Relaxed structures: Mn2SiGe

Films of Mn2SiGe with (100) faces were cut to different thicknesses. Each has the bulk's composition, and bare surfaces. The in-plane lattice was held at the bulk's, and all atoms relaxed.

The (100) surface of Mn2SiGe (P21), 9.3 Å film, spin-polarized, relaxed in PBE (VASP):
16
Lattice="4.6077 0 0 0 4.6137 0 0 0 20.9759" pbc="T T F"
Ge 2.999 2.891 6.472
Mn 3.98 0.61 6.661
Si 1.597 0.374 7.43
Mn 0.675 2.78 7.55
Mn 2.938 1.706 8.778
Si 3.872 4.097 8.922
Ge 0.707 1.776 9.752
Mn 1.663 4.041 9.827
Mn 3.967 0.413 11.149
Ge 3.011 2.679 11.224
Si 1.568 0.357 12.054
Mn 0.634 2.748 12.198
Mn 2.978 1.674 13.426
Si 3.901 4.08 13.546
Mn 1.676 3.844 14.314
Ge 0.696 1.563 14.504

The (100) surface of Mn2SiGe (P21), 13.9 Å film, spin-polarized, relaxed in PBE (VASP):
24
Lattice="4.6077 0 0 0 4.6137 0 0 0 25.6242" pbc="T T F"
Ge 3.003 2.885 6.484
Mn 3.985 0.602 6.676
Si 1.601 0.367 7.441
Mn 0.679 2.774 7.564
Mn 2.941 1.696 8.792
Si 3.868 4.087 8.935
Ge 0.713 1.767 9.766
Mn 1.66 4.032 9.858
Mn 3.988 0.404 11.159
Ge 3.007 2.648 11.231
Si 1.579 0.305 12.101
Mn 0.621 2.748 12.204
Mn 2.925 1.627 13.42
Si 3.883 4.069 13.524
Ge 0.704 1.726 14.394
Mn 1.684 3.97 14.465
Mn 3.964 0.342 15.767
Ge 3.017 2.608 15.859
Si 1.565 0.288 16.689
Mn 0.637 2.678 16.833
Mn 2.983 1.6 18.06
Si 3.905 4.007 18.183
Mn 1.682 3.772 18.948
Ge 0.7 1.489 19.14
